Relaxed structures: NiS2

A uniaxial stress strained NiS2 along [11-20]. Positive strain is tensile. The atoms and the rest of the lattice relaxed, so that the only stress is the imposed one.

NiS2 (P63mc), -1.2% uniaxial strain along [11-20], relaxed in r2SCAN+D3(BJ):
{"group": "Cmc2_1", "cell": {"a": 3.283, "b": 5.777, "c": 10.154}, "sites": [["Ni", "4a", 0, 0.336, 0.5001], ["S", "4a", 0, 0.0042, 0.3843], ["S", "4a", 0, 0.3322, 0.1154]]}

NiS2 (P63mc), -1.2% uniaxial strain along [11-20], relaxed in rVV10:
{"group": "Cmc2_1", "cell": {"a": 3.354, "b": 5.903, "c": 10.137}, "sites": [["Ni", "4a", 0, 0.3359, 0.5001], ["S", "4a", 0, 0.004, 0.3829], ["S", "4a", 0, 0.332, 0.1169]]}

NiS2 (P63mc), -2.4% uniaxial strain along [11-20], relaxed in r2SCAN+D3(BJ):
{"group": "Cmc2_1", "cell": {"a": 3.243, "b": 5.799, "c": 10.198}, "sites": [["Ni", "4a", 0, 0.3382, 0.5001], ["S", "4a", 0, 0.0079, 0.3843], ["S", "4a", 0, 0.3315, 0.1155]]}

NiS2 (P63mc), -2.4% uniaxial strain along [11-20], relaxed in rVV10:
{"group": "Cmc2_1", "cell": {"a": 3.313, "b": 5.925, "c": 10.18}, "sites": [["Ni", "4a", 0, 0.3375, 0.5001], ["S", "4a", 0, 0.0071, 0.3827], ["S", "4a", 0, 0.3319, 0.117]]}

NiS2 (P63mc), -3.6% uniaxial strain along [11-20], relaxed in r2SCAN+D3(BJ):
{"group": "Cmc2_1", "cell": {"a": 3.203, "b": 5.821, "c": 10.243}, "sites": [["Ni", "4a", 0, 0.3406, 0.5001], ["S", "4a", 0, 0.012, 0.3842], ["S", "4a", 0, 0.3306, 0.1156]]}

NiS2 (P63mc), -3.6% uniaxial strain along [11-20], relaxed in rVV10:
{"group": "Cmc2_1", "cell": {"a": 3.273, "b": 5.949, "c": 10.217}, "sites": [["Ni", "4a", 0, 0.3403, 0.5002], ["S", "4a", 0, 0.0114, 0.3826], ["S", "4a", 0, 0.3306, 0.1172]]}

NiS2 (P63mc), -3.6% uniaxial strain along [11-20], other dimensions held, relaxed in r2SCAN+D3(BJ):
{"group": "Cmc2_1", "cell": {"a": 3.203, "b": 5.755, "c": 10.11}, "sites": [["Ni", "4a", 0, 0.3385, 0.5002], ["S", "4a", 0, 0.0089, 0.3822], ["S", "4a", 0, 0.3317, 0.1175]]}

NiS2 (P63mc), -3.6% uniaxial strain along [11-20], other dimensions held, relaxed in rVV10:
{"group": "Cmc2_1", "cell": {"a": 3.273, "b": 5.88, "c": 10.094}, "sites": [["Ni", "4a", 0, 0.3377, 0.5002], ["S", "4a", 0, 0.008, 0.3807], ["S", "4a", 0, 0.3324, 0.119]]}
